Relaxed structures: KLaS2

In KLaS2, every La atom was replaced by Y, Pr or Lu. Each began in the structure of KLaS2, and the atoms and the lattice relaxed within its symmetry.

KLaS2 (R-3m), relaxed in PBEsol+D3 (GPAW):
{"group": "R-3m", "cell": {"a": 4.219, "c": 21.682}, "sites": [["K", "3a", 0, 0, 0], ["La", "3b", 0, 0, 0.5], ["S", "6c", 0, 0, 0.2366]]}

KYS2 (R-3m), relaxed in PBEsol (our DFT code):
{"group": "R-3m", "cell": {"a": 3.995, "c": 21.738}, "sites": [["K", "3a", 0, 0, 0], ["S", "6c", 0, 0, 0.2345], ["Y", "3b", 0, 0, 0.5]]}

KYS2 (R-3m), relaxed in HSE06 (our DFT code):
{"group": "R-3m", "cell": {"a": 4.038, "c": 21.997}, "sites": [["K", "3a", 0, 0, 0], ["S", "6c", 0, 0, 0.2339], ["Y", "3b", 0, 0, 0.5]]}

KPrS2 (R-3m), spin-polarized, relaxed in PBEsol (our DFT code):
{"group": "R-3m", "cell": {"a": 4.138, "c": 21.683}, "sites": [["K", "3a", 0, 0, 0], ["Pr", "3b", 0, 0, 0.5], ["S", "6c", 0, 0, 0.2353]]}

KPrS2 (R-3m), spin-polarized, relaxed in r2SCAN (our DFT code):
{"group": "R-3m", "cell": {"a": 4.199, "c": 21.969}, "sites": [["K", "3a", 0, 0, 0], ["Pr", "3b", 0, 0, 0.5], ["S", "6c", 0, 0, 0.2357]]}

KPrS2 (R-3m), spin-polarized, relaxed in HSE06 (our DFT code):
{"group": "R-3m", "cell": {"a": 4.183, "c": 22.105}, "sites": [["K", "3a", 0, 0, 0], ["Pr", "3b", 0, 0, 0.5], ["S", "6c", 0, 0, 0.2354]]}

KLuS2 (R-3m), relaxed in PBEsol (our DFT code):
{"group": "R-3m", "cell": {"a": 3.909, "c": 21.711}, "sites": [["K", "3a", 0, 0, 0], ["Lu", "3b", 0, 0, 0.5], ["S", "6c", 0, 0, 0.2334]]}

KLuS2 (R-3m), relaxed in PBEsol+D3 (GPAW):
{"group": "R-3m", "cell": {"a": 3.882, "c": 21.598}, "sites": [["K", "3a", 0, 0, 0], ["Lu", "3b", 0, 0, 0.5], ["S", "6c", 0, 0, 0.2339]]}

KLuS2 (R-3m), relaxed in HSE06 (our DFT code):
{"group": "R-3m", "cell": {"a": 3.967, "c": 21.968}, "sites": [["K", "3a", 0, 0, 0], ["Lu", "3b", 0, 0, 0.5], ["S", "6c", 0, 0, 0.233]]}

KYS2 (R-3m), held on the lattice of KLaS2, relaxed in PBEsol (our DFT code):
{"group": "R-3m", "cell": {"a": 4.243, "c": 21.682}, "sites": [["K", "3a", 0, 0, 0], ["S", "6c", 0, 0, 0.231], ["Y", "3b", 0, 0, 0.5]]}

KYS2 (R-3m), held on the lattice of KLaS2, relaxed in r2SCAN (our DFT code):
{"group": "R-3m", "cell": {"a": 4.291, "c": 21.949}, "sites": [["K", "3a", 0, 0, 0], ["S", "6c", 0, 0, 0.2311], ["Y", "3b", 0, 0, 0.5]]}

KYS2 (R-3m), held on the lattice of KLaS2, relaxed in HSE06 (our DFT code):
{"group": "R-3m", "cell": {"a": 4.282, "c": 22.035}, "sites": [["K", "3a", 0, 0, 0], ["S", "6c", 0, 0, 0.2306], ["Y", "3b", 0, 0, 0.5]]}
